Relaxed structures: La2CoO4

A uniaxial stress strained La2CoO4 along [100]. Positive strain is tensile. Indices refer to the conventional cell of the ordered crystal (I4/mmm). The atoms and the rest of the lattice relaxed, so that the only stress is the imposed one.

La2CoO4 (I4/mmm), spin-polarized, unstable to distortion according to a learned potential, relaxed in PBE (Quantum ESPRESSO):
{"group": "I4/mmm", "cell": {"a": 3.838, "c": 12.824}, "sites": [["Co", "2a", 0, 0, 0], ["La", "4e", 0, 0, 0.3626], ["O", "4c", 0, 0.5, 0], ["O", "4e", 0, 0, 0.1806]]}

La2CoO4 (I4/mmm), -2% uniaxial strain along [100], spin-polarized, relaxed in PBE (Quantum ESPRESSO):
{"group": "Immm", "cell": {"a": 3.76, "b": 3.872, "c": 12.886}, "sites": [["Co", "2a", 0, 0, 0], ["La", "4i", 0, 0, 0.3625], ["O", "2b", 0, 0.5, 0.5], ["O", "2d", 0, 0.5, 0], ["O", "4i", 0, 0, 0.1805]]}

La2CoO4 (I4/mmm), -1% uniaxial strain along [100], spin-polarized, relaxed in PBE (Quantum ESPRESSO):
{"group": "Immm", "cell": {"a": 3.798, "b": 3.857, "c": 12.853}, "sites": [["Co", "2a", 0, 0, 0], ["La", "4i", 0, 0, 0.3626], ["O", "2b", 0, 0.5, 0.5], ["O", "2d", 0, 0.5, 0], ["O", "4i", 0, 0, 0.1805]]}

La2CoO4 (I4/mmm), +1% uniaxial strain along [100], spin-polarized, relaxed in PBE (Quantum ESPRESSO):
{"group": "Immm", "cell": {"a": 3.817, "b": 3.875, "c": 12.807}, "sites": [["Co", "2a", 0, 0, 0], ["La", "4i", 0, 0, 0.3626], ["O", "2b", 0, 0.5, 0.5], ["O", "2d", 0, 0.5, 0], ["O", "4i", 0, 0, 0.1806]]}

La2CoO4 (I4/mmm), +2% uniaxial strain along [100], spin-polarized, relaxed in PBE (Quantum ESPRESSO) (doubtful):
{"group": "Immm", "cell": {"a": 3.803, "b": 3.913, "c": 12.78}, "sites": [["Co", "2a", 0, 0, 0], ["La", "4i", 0, 0, 0.3626], ["O", "2b", 0, 0.5, 0.5], ["O", "2d", 0, 0.5, 0], ["O", "4i", 0, 0, 0.1807]]}

La2CoO4 (I4/mmm), +2% uniaxial strain along [100], other dimensions held, spin-polarized, relaxed in PBE (Quantum ESPRESSO):
{"group": "Immm", "cell": {"a": 3.836, "b": 3.913, "c": 12.83}, "sites": [["Co", "2a", 0, 0, 0], ["La", "4i", 0, 0, 0.3626], ["O", "2b", 0, 0.5, 0.5], ["O", "2d", 0, 0.5, 0], ["O", "4i", 0, 0, 0.1811]]}
